Relaxed structures: CsH2N

In CsH2N, one N atom in 8 was replaced by C, O or P. All runs used one cell of 32 atoms, in which the atoms and the lattice relaxed.

CsH2N (P1), relaxed in PBEsol (our DFT code):
32
Lattice="-0.8079 8.4977 0.1635 0.786 -0.8878 -8.4675 -7.5527 -4.4725 -3.944" pbc="T T T"
Cs -7.512 3.096 -12.193
H -3.742 -3.418 -10.468
H -6.234 0.886 -10.294
H -6.373 -2.944 -10.002
H -4.689 1.249 -10.013
N -7.132 -3.557 -9.655
N -5.449 0.636 -9.666
N -3.765 4.83 -9.677
Cs -3.327 -0.819 -8.226
Cs -1.643 3.375 -8.238
Cs -5.818 3.485 -8.052
Cs -7.502 -0.709 -8.041
H -0.364 1.165 -6.339
H -4.539 1.275 -6.153
H -2.856 5.468 -6.164
H -6.223 -2.919 -6.142
H -4.678 -2.555 -5.861
H -2.995 1.638 -5.872
H -1.311 5.832 -5.883
H -7.17 1.748 -5.686
N -5.438 -3.169 -5.514
N -3.754 1.025 -5.525
N -2.071 5.219 -5.536
N -7.929 1.135 -5.34
Cs -1.632 -0.43 -4.086
Cs -5.807 -0.32 -3.9
Cs -4.124 3.874 -3.911
H -2.845 1.664 -2.012
H -1.161 5.857 -2.023
H -1.3 2.027 -1.731
H -3.792 6.331 -1.556
N -2.06 1.414 -1.384

CsH2N (P1), relaxed in BLYP (SIESTA):
32
Lattice="-0.5667 8.7702 0.1999 0.4895 -0.9533 -8.7309 -8.3554 -4.9147 -4.3939" pbc="T T T"
Cs -8.389 2.866 -12.883
H -4.452 -3.648 -10.903
H -6.956 0.723 -10.786
H -7.301 -3.424 -10.67
H -5.364 0.974 -10.588
N -8.087 -4.003 -10.275
N -6.15 0.395 -10.193
N -4.212 4.793 -10.111
Cs -3.909 -1.016 -8.653
Cs -8.351 -1.043 -8.617
Cs -1.972 3.382 -8.571
Cs -6.413 3.356 -8.535
H -6.918 -3.185 -6.52
H -0.538 1.24 -6.474
H -4.98 1.213 -6.438
H -3.042 5.612 -6.356
H -5.325 -2.934 -6.322
H -7.829 1.438 -6.205
H -3.388 1.464 -6.24
H -1.45 5.863 -6.158
N -6.111 -3.513 -5.927
N -8.616 0.858 -5.81
N -4.174 0.885 -5.845
N -2.236 5.283 -5.763
Cs -6.375 -0.553 -4.27
Cs -1.933 -0.526 -4.305
Cs -4.437 3.846 -4.187
H -3.004 1.703 -2.09
H -1.066 6.102 -2.008
H -1.412 1.954 -1.893
H -3.916 6.326 -1.775
N -2.198 1.375 -1.498

C substituting for N in CsH2N (P1), 1 in 8, spin-polarized, relaxed in PBEsol (our DFT code):
32
Lattice="-0.7 8.5085 0.1031 0.7008 -0.8268 -8.4887 -7.7322 -4.5647 -4.0065" pbc="T T T"
Cs -7.655 3.078 -12.321
H -4.033 -3.312 -10.542
H -6.391 0.795 -10.394
H -6.63 -3.072 -10.131
H -4.862 1.22 -10.119
N -5.598 0.584 -9.761
C -3.837 4.884 -9.829
Cs -3.424 -0.803 -8.326
Cs -1.552 3.406 -8.242
Cs -7.665 -0.767 -8.129
Cs -6.024 3.389 -8.148
H -0.467 1.18 -6.328
H -6.439 -3.006 -6.182
H -4.624 1.32 -6.25
H -2.838 5.475 -6.242
H -4.871 -2.681 -6.011
H -3.067 1.655 -6.013
H -1.309 5.856 -5.906
H -7.223 1.665 -5.761
N 0.331 0.937 -5.713
N -5.628 -3.245 -5.584
N -3.828 1.058 -5.643
N -2.076 5.241 -5.58
N -7.989 1.057 -5.421
Cs -1.747 -0.392 -4.117
Cs -5.839 -0.374 -4.015
Cs -4.168 3.891 -4.016
H -2.83 1.749 -1.962
H -1.065 5.956 -1.971
H -3.71 6.33 -1.792
H -1.254 1.986 -1.735
N -2.04 1.409 -1.384

C substituting for N in CsH2N (P1), 1 in 8, spin-polarized, relaxed in BLYP (SIESTA):
32
Lattice="-0.5041 8.7926 0.1734 0.4286 -0.9276 -8.7516 -8.5 -4.986 -4.4552" pbc="T T T"
Cs -8.527 2.821 -12.965
H -4.719 -3.573 -10.969
H -7.127 0.619 -10.854
H -7.526 -3.546 -10.779
H -5.558 0.991 -10.674
N -6.295 0.36 -10.263
C -4.304 4.834 -10.218
Cs -8.491 -1.12 -8.675
Cs -4 -0.965 -8.743
Cs -6.646 3.266 -8.574
Cs -1.883 3.378 -8.566
H -7.11 -3.24 -6.518
H -5.503 -3.028 -6.466
H -0.634 1.242 -6.457
H -5.053 1.262 -6.502
H -2.987 5.627 -6.45
H -3.449 1.466 -6.35
H -7.856 1.349 -6.261
H -1.415 5.875 -6.129
N -6.265 -3.571 -5.983
N -8.663 0.793 -5.873
N -4.24 0.909 -5.934
N 0.181 0.907 -5.88
N -2.229 5.294 -5.798
Cs -6.402 -0.604 -4.335
Cs -2.039 -0.524 -4.325
Cs -4.481 3.869 -4.304
H -2.96 1.797 -2.07
H -0.965 6.173 -1.976
H -3.895 6.373 -1.972
H -1.348 1.892 -1.899
N -2.176 1.373 -1.507

O substituting for N in CsH2N (P1), 1 in 8, relaxed in PBEsol (our DFT code):
32
Lattice="-0.6406 8.6748 -0.0521 0.6299 -0.6868 -8.6695 -7.9476 -4.6487 -4.0891" pbc="T T T"
H -6.65 1.048 -10.639
H -4.69 5.27 -10.616
H -5.094 1.413 -10.461
H -6.855 -3.096 -10.369
H -3.189 5.575 -10.366
N -5.829 0.806 -10.053
O -3.933 5.008 -10.026
Cs -3.646 -0.476 -8.574
Cs -7.892 -0.637 -8.47
Cs -1.459 3.541 -8.516
Cs -6.36 3.58 -8.404
H -0.493 1.316 -6.482
H -2.832 5.735 -6.538
H -4.747 1.502 -6.416
H -3.157 1.721 -6.259
H -6.573 -2.829 -6.176
H -1.277 6.006 -6.231
H -4.977 -2.677 -6.074
H -7.455 1.691 -6.025
N 0.289 1.047 -5.856
N -3.939 1.175 -5.854
N -2.069 5.418 -5.91
N -5.757 -3.242 -5.688
N -8.199 1.077 -5.645
Cs -1.853 -0.296 -4.369
Cs -4.18 4.022 -4.429
Cs -5.979 -0.209 -4.228
Cs -8.527 4.048 -4.171
H -2.937 1.729 -2.069
H -1.091 6.057 -2.072
H -1.345 1.912 -1.969
N -2.13 1.436 -1.488

O substituting for N in CsH2N (P1), 1 in 8, relaxed in BLYP (SIESTA):
32
Lattice="-0.4698 8.8913 0.1171 0.4055 -0.8783 -8.862 -8.5403 -5.0472 -4.4998" pbc="T T T"
Cs -8.553 2.915 -13.205
H -4.594 -3.639 -10.994
H -7.181 0.747 -10.957
H -7.479 -3.595 -10.901
H -5.593 1.076 -10.874
N -8.303 -4.084 -10.454
N -6.324 0.474 -10.408
O -4.278 4.914 -10.337
Cs -8.525 -1.079 -8.842
Cs -4.048 -0.806 -8.845
Cs -6.743 3.338 -8.671
Cs -1.785 3.391 -8.667
H -5.071 1.333 -6.604
H -0.557 1.306 -6.557
H -2.988 5.754 -6.601
H -7.145 -3.195 -6.527
H -5.53 -3.019 -6.521
H -3.459 1.508 -6.477
H -8.026 1.363 -6.441
H -1.397 5.926 -6.321
N -6.286 -3.601 -6.07
N -8.774 0.789 -5.969
N -4.255 0.966 -6.047
N -2.227 5.374 -5.976
Cs -6.448 -0.509 -4.452
Cs -2.028 -0.473 -4.468
Cs -4.459 3.903 -4.521
H -2.986 1.779 -2.129
H -1.369 1.867 -1.997
H -1.101 6.183 -1.966
H -3.902 6.289 -1.882
N -2.197 1.408 -1.534
